Relaxed structures: Li2InGaTe4

One point defect at a time was put into Li2InGaTe4: Ga-on-Li antisite (site 2 of 2); Li-on-In antisite. The perfect cell has 40 atoms. Its lattice was held, and the atoms relaxed.

Li2InGaTe4 (I-4), relaxed in r2SCAN:
{"group": "I-4", "cell": {"a": 6.432, "c": 12.268}, "sites": [["Ga", "2c", 0, 0.5, 0.25], ["In", "2b", 0, 0, 0.5], ["Li", "2a", 0, 0, 0], ["Li", "2d", 0, 0.5, 0.75], ["Te", "8g", 0.2362, 0.7437, 0.1301]]}

A neutral Ga-on-Li antisite (site 2 of 2) in Li2InGaTe4 (I-4), 40-atom cell, relaxed in r2SCAN:
{"group": "I-4", "cell": {"a": 14.382, "c": 12.268}, "sites": [["Ga", "2a", 0, 0, 0], ["Ga", "2b", 0, 0, 0.5], ["Ga", "8g", 0.0998, 0.6926, 0.0009], ["In", "2c", 0, 0.5, 0.25], ["In", "8g", 0.1006, 0.203, 0.7486], ["Li", "2d", 0, 0.5, 0.75], ["Li", "8g", 0.099, 0.2018, 0.252], ["Li", "8g", 0.1042, 0.7034, 0.4974], ["Te", "8g", 0.0462, 0.3463, 0.1207], ["Te", "8g", 0.0467, 0.8566, 0.3787], ["Te", "8g", 0.0479, 0.3531, 0.6169], ["Te", "8g", 0.0595, 0.8316, 0.8718], ["Te", "8g", 0.2434, 0.7445, 0.12]]}

A neutral Ga-on-Li antisite (site 2 of 2) in Li2InGaTe4 (I-4), 40-atom cell, relaxed in PBEsol:
{"group": "I-4", "cell": {"a": 14.225, "c": 12.193}, "sites": [["Ga", "2a", 0, 0, 0], ["Ga", "2b", 0, 0, 0.5], ["Ga", "8g", 0.1003, 0.6919, 0.0015], ["In", "2c", 0, 0.5, 0.25], ["In", "8g", 0.1007, 0.203, 0.7484], ["Li", "2d", 0, 0.5, 0.75], ["Li", "8g", 0.0983, 0.2012, 0.2509], ["Li", "8g", 0.1048, 0.7037, 0.4975], ["Te", "8g", 0.0458, 0.3536, 0.6169], ["Te", "8g", 0.0461, 0.855, 0.3789], ["Te", "8g", 0.048, 0.3459, 0.1204], ["Te", "8g", 0.0595, 0.8334, 0.8734], ["Te", "8g", 0.2433, 0.2548, 0.379]]}

A neutral Li-on-In antisite in Li2InGaTe4 (I-4), 40-atom cell, relaxed in r2SCAN:
{"group": "I-4", "cell": {"a": 14.382, "c": 12.268}, "sites": [["Ga", "2d", 0, 0.5, 0.75], ["Ga", "8g", 0.0961, 0.2016, 0.2508], ["In", "8g", 0.0998, 0.7004, 0.0001], ["Li", "2a", 0, 0, 0], ["Li", "2b", 0, 0, 0.5], ["Li", "2c", 0, 0.5, 0.25], ["Li", "8g", 0.0995, 0.7042, 0.4997], ["Li", "8g", 0.1, 0.1952, 0.7485], ["Te", "8g", 0.0419, 0.8485, 0.3721], ["Te", "8g", 0.0463, 0.3543, 0.6311], ["Te", "8g", 0.0556, 0.3468, 0.1273], ["Te", "8g", 0.0567, 0.8547, 0.8696], ["Te", "8g", 0.2439, 0.2463, 0.3685]]}

A neutral Li-on-In antisite in Li2InGaTe4 (I-4), 40-atom cell, relaxed in PBEsol:
{"group": "I-4", "cell": {"a": 14.225, "c": 12.193}, "sites": [["Ga", "2d", 0, 0.5, 0.75], ["Ga", "8g", 0.0958, 0.2017, 0.2517], ["In", "8g", 0.0997, 0.7009, 0], ["Li", "2a", 0, 0, 0], ["Li", "2b", 0, 0, 0.5], ["Li", "2c", 0, 0.5, 0.25], ["Li", "8g", 0.0999, 0.704, 0.4997], ["Li", "8g", 0.1007, 0.1949, 0.7471], ["Te", "8g", 0.0427, 0.8489, 0.3744], ["Te", "8g", 0.0457, 0.3529, 0.6307], ["Te", "8g", 0.055, 0.8555, 0.8685], ["Te", "8g", 0.0563, 0.3479, 0.1275], ["Te", "8g", 0.2459, 0.2459, 0.3682]]}
